BaCa2CuSnSiO8 (P3)

This crystal was derived from BaCa2MgSi2O8 (P-3) by replacing 50% of the Si by Sn in an ordered pattern, then replacing Mg by Cu.

How was it computed?
We optimised the atoms and lattice with plane-wave r2SCAN in VASP, keeping the symmetry. For comparison we relaxed it with the machine-learned potential MACE-MPA-0.

Computing times, on virtual CPUs of a shared Intel Xeon server
Method | k-points | One run
r2SCAN (VASP) | 6×6×4 | 4.7 min on 16 CPUs
MACE-MPA-0 | n/a | under 1 s on 1 CPU
One run is the wall time to compute the 14-atom cell from scratch, at fixed geometry with those k-points, plus any analysis of its bands, orbitals and charges, which differs between methods.

A machine-learned potential finds that this structure, once disturbed, distorts and gains at least 52 meV per atom. r2SCAN often misses the gap of magnetic compounds like this one. The density of states is a broadened average over interpolated bands, and can be 20% or more from the value at the Fermi level itself. The spins were started parallel, and another order may lie lower.

What does the calculation predict?
Property | r2SCAN | MACE-MPA-0
Formation energy (eV/atom) | −2.474 | −2.354
Spin moment per atom (μB) | 0.07 | n/a
Volume per atom (Å³) | 13.52 | 14.05
Density of states within 0.4 eV of E_F (states/eV per atom) | 0.19 | n/a

It has no band gap in r2SCAN, and the states at the Fermi level are mainly Cu d and O p. The hybrid HSE06 in the program VASP has no result, as it failed a test of convergence.

What is known of its stability?
At 0 K, MACE-MPA-0 finds it unstable, with imaginary vibration at the zone centre (down to 65i cm⁻¹).

Where are the atoms?
The crystal is trigonal (P3). Its primitive cell in POSCAR format:
BaCa2CuSnSiO8
1.0
5.5678 0 0
-2.7839 4.8218 0
0 0 7.0513
O Cu Sn Si Ca Ba
8 1 1 1 2 1
Direct
0.3333 0.6667 0.061
0.6667 0.3333 0.9895
0.0758 0.3267 0.659
0.8858 0.639 0.3152
0.6733 0.7491 0.659
0.361 0.2468 0.3152
0.2509 0.9242 0.659
0.7532 0.1142 0.3152
0 0 0.4917
0.3333 0.6667 0.7943
0.6667 0.3333 0.2206
0.3333 0.6667 0.3654
0.6667 0.3333 0.6374
0 0 0.0174